Relaxed structures: Mo2IrRh

In Mo2IrRh, every Ir atom was replaced by Al, Ni or Cu. Each began in the structure of Mo2IrRh, and the atoms and the lattice relaxed within its symmetry.

Mo2IrRh (Pmm2), relaxed in AM05 (VASP):
{"group": "Pmm2", "cell": {"a": 2.731, "b": 4.391, "c": 4.777}, "sites": [["Ir", "1d", 0.5, 0.5, 0.8433], ["Mo", "1a", 0, 0, 0.0003], ["Mo", "1b", 0, 0.5, 0.3423], ["Rh", "1c", 0.5, 0, 0.4953]]}

Mo2AlRh (Pmm2), unstable to distortion according to a learned potential, relaxed in AM05 (VASP):
{"group": "Pmm2", "cell": {"a": 2.726, "b": 4.404, "c": 4.85}, "sites": [["Al", "1d", 0.5, 0.5, 0.815], ["Mo", "1a", 0, 0, 0.0218], ["Mo", "1b", 0, 0.5, 0.3112], ["Rh", "1c", 0.5, 0, 0.5332]]}

Mo2AlRh (Pmm2), unstable to distortion according to a learned potential, relaxed in r2SCAN (our DFT code):
{"group": "Pmm2", "cell": {"a": 2.742, "b": 4.428, "c": 4.889}, "sites": [["Al", "1d", 0.5, 0.5, 0.8126], ["Mo", "1a", 0, 0, 0.0233], ["Mo", "1b", 0, 0.5, 0.3083], ["Rh", "1c", 0.5, 0, 0.537]]}

Mo2NiRh (Pmm2), relaxed in AM05 (VASP):
{"group": "Pmm2", "cell": {"a": 2.673, "b": 4.29, "c": 4.707}, "sites": [["Mo", "1a", 0, 0, 0.9936], ["Mo", "1b", 0, 0.5, 0.3365], ["Ni", "1d", 0.5, 0.5, 0.8409], ["Rh", "1c", 0.5, 0, 0.5102]]}

Mo2NiRh (Pmm2), relaxed in r2SCAN (our DFT code):
{"group": "Pmm2", "cell": {"a": 2.687, "b": 4.313, "c": 4.748}, "sites": [["Mo", "1a", 0, 0, 0.9937], ["Mo", "1b", 0, 0.5, 0.3355], ["Ni", "1d", 0.5, 0.5, 0.8408], ["Rh", "1c", 0.5, 0, 0.5113]]}

Mo2CuRh (Pmm2), relaxed in AM05 (VASP):
{"group": "Pmm2", "cell": {"a": 2.672, "b": 4.34, "c": 4.754}, "sites": [["Cu", "1d", 0.5, 0.5, 0.832], ["Mo", "1a", 0, 0, 0.0008], ["Mo", "1b", 0, 0.5, 0.3339], ["Rh", "1c", 0.5, 0, 0.5146]]}

Mo2CuRh (Pmm2), relaxed in r2SCAN (our DFT code):
{"group": "Pmm2", "cell": {"a": 2.689, "b": 4.362, "c": 4.795}, "sites": [["Cu", "1d", 0.5, 0.5, 0.8315], ["Mo", "1a", 0, 0, 0.0008], ["Mo", "1b", 0, 0.5, 0.3325], ["Rh", "1c", 0.5, 0, 0.5164]]}

Mo2NiRh (Pmm2), held on the lattice of Mo2IrRh, relaxed in PBEsol (our DFT code):
{"group": "Pmm2", "cell": {"a": 2.735, "b": 4.397, "c": 4.786}, "sites": [["Mo", "1a", 0, 0, 0.9932], ["Mo", "1b", 0, 0.5, 0.3362], ["Ni", "1d", 0.5, 0.5, 0.8426], ["Rh", "1c", 0.5, 0, 0.5093]]}

Mo2NiRh (Pmm2), held on the lattice of Mo2IrRh, relaxed in AM05 (VASP):
{"group": "Pmm2", "cell": {"a": 2.731, "b": 4.391, "c": 4.777}, "sites": [["Mo", "1a", 0, 0, 0.9932], ["Mo", "1b", 0, 0.5, 0.3364], ["Ni", "1d", 0.5, 0.5, 0.8423], ["Rh", "1c", 0.5, 0, 0.5092]]}

Mo2NiRh (Pmm2), held on the lattice of Mo2IrRh, relaxed in r2SCAN (our DFT code):
{"group": "Pmm2", "cell": {"a": 2.747, "b": 4.419, "c": 4.813}, "sites": [["Mo", "1a", 0, 0, 0.9933], ["Mo", "1b", 0, 0.5, 0.3351], ["Ni", "1d", 0.5, 0.5, 0.8424], ["Rh", "1c", 0.5, 0, 0.5104]]}
